Relaxed structures: NbN

The outermost plane of Nb on both faces of a (11-20) film of NbN was replaced by Al, Ga or Ta. The film has 12 atoms in its cell. They relaxed, at the in-plane lattice that an earlier step gave it.

A (11-20) film of NbN, about 9 Å thick, relaxed in LDA (VASP):
12
Lattice="5.0589 0 0 0 2.8409 0 0 0 20.2746" pbc="T T F"
Nb 4.315 1.42 6.577
N 0.709 0 6.653
N 3.364 0 7.942
Nb 1.688 1.42 7.919
N 0.868 0 9.412
Nb 4.232 1.42 9.411
N 3.397 0 10.863
Nb 1.703 1.42 10.864
N 0.835 0 12.333
Nb 4.218 1.42 12.355
N 3.238 0 13.622
Nb 1.785 1.42 13.698

A (11-20) film of NbN, about 9 Å thick, with Al for the outermost Nb, relaxed in LDA (VASP):
12
Lattice="5.0589 0 0 0 2.8409 0 0 0 20.1205" pbc="T T F"
N 0.707 0 6.572
Al 4.446 1.42 6.726
N 3.356 0 7.789
Nb 1.646 1.42 7.824
N 0.828 0 9.326
Nb 4.193 1.42 9.354
N 3.357 0 10.795
Nb 1.664 1.42 10.767
N 0.827 0 12.332
Nb 4.175 1.42 12.296
Al 1.917 1.42 13.394
N 3.237 0 13.548

A (11-20) film of NbN, about 9 Å thick, with Ga for the outermost Nb, relaxed in LDA (VASP):
12
Lattice="5.0589 0 0 0 2.8409 0 0 0 20.1205" pbc="T T F"
Ga 4.503 1.42 6.128
N 0.848 0 6.566
Nb 1.657 1.42 7.806
N 3.252 0 8.054
N 0.788 0 9.296
Nb 4.128 1.42 9.309
N 3.318 0 10.824
Nb 1.599 1.42 10.812
N 0.723 0 12.066
Nb 4.187 1.42 12.314
N 3.377 0 13.554
Ga 1.973 1.42 13.992

A (11-20) film of NbN, about 9 Å thick, with Ta for the outermost Nb, relaxed in LDA (VASP):
12
Lattice="5.0589 0 0 0 2.8409 0 0 0 20.1205" pbc="T T F"
Ta 4.315 1.42 6.506
N 0.704 0 6.564
N 3.369 0 7.848
Nb 1.685 1.42 7.838
N 0.87 0 9.334
Nb 4.235 1.42 9.337
N 3.399 0 10.787
Nb 1.706 1.42 10.783
N 0.839 0 12.272
Nb 4.214 1.42 12.282
N 3.233 0 13.556
Ta 1.785 1.42 13.615
